Tetragonal BaYAlO4 from first principles

This crystal was derived from BaLaFeO4 (I4mm) by replacing Fe by Al, then replacing La by Y.

Structure relaxed by PBEsol in the program VASP. Relaxed separately: the hybrid HSE06 (VASP) and the machine-learned potential SevenNet-l3i5.

Computing times, on virtual CPUs of a shared Intel Xeon server
Method | k-points | One run
PBEsol (VASP) | 7×7×7 | 63 s on 1 CPU
r2SCAN (VASP) | 7×7×7 | 2.5 min on 1 CPU
SCAN+rVV10 (VASP) | 7×7×7 | 3.2 min on 1 CPU
HSE06 (VASP) | 4×4×4 | 4.2 min on 16 CPUs
RPA@r2SCAN (VASP) | n/a | 31 min on 16 CPUs
SevenNet-l3i5 | n/a | under 1 s on 1 CPU
One run is the wall time to compute the 7-atom cell from scratch, at fixed geometry with those k-points, plus any analysis of its bands, orbitals and charges, which differs between methods. Semilocal runs correct the energies, forces and stresses of HSE06 (VASP) for a coarse k-mesh, and a single run's time leaves them out. The RPA's time for a cell covers about twenty starts of its program, on the primitive cell and several k-meshes, which count as one run.

A machine-learned potential finds that this structure, once disturbed, distorts and gains at least 5 meV per atom. The HSE06 k-mesh is coarse, which can put its gap about 0.1 eV off.

The crystal is tetragonal (I4mm). Its primitive cell in extended XYZ format, in Å:
7
Lattice="0 -3.6903 0 -3.6903 0 0 1.8451 -1.8451 -6.683" pbc="T T T"
O -1.845 -1.845 -0.743
O 0 -3.69 -2.615
O -1.845 -3.69 -4.55
O 0 -1.845 -4.55
Al 0 -3.69 -4.435
Ba 0 -3.69 -0.046
Y -1.845 -1.845 -2.888

Al has 5 O at 1.82 to 1.85 Å.

Band gap (eV): PBEsol gives 3.01, HSE06 gives 4.60
Formation energy (eV/atom): PBEsol gives −3.186, HSE06 gives −3.212, SevenNet-l3i5 gives −3.038
Volume per atom (Å³): PBEsol gives 13.00, HSE06 gives 13.20, SevenNet-l3i5 gives 13.58
Bulk modulus (GPa): PBEsol gives 123, SevenNet-l3i5 gives 112

In PBEsol the gap is indirect; the valence edge is mainly O p; the conduction edge is mainly Y d and Ba d.

At 0 K, PBEsol finds no imaginary vibration at the zone centre, though SevenNet-l3i5 finds it unstable, with imaginary vibration in a supercell of 28 atoms (down to 103i cm⁻¹). The RPA's numerical error is about 5 meV per atom in a crystal with a clear gap and 15 in one without, or at times three times that, so it doesn't resolve smaller differences. In RPA@r2SCAN (VASP), at the PBEsol geometry and so with some strain energy, this crystal's formation energy from the elements is −3.394 eV/atom.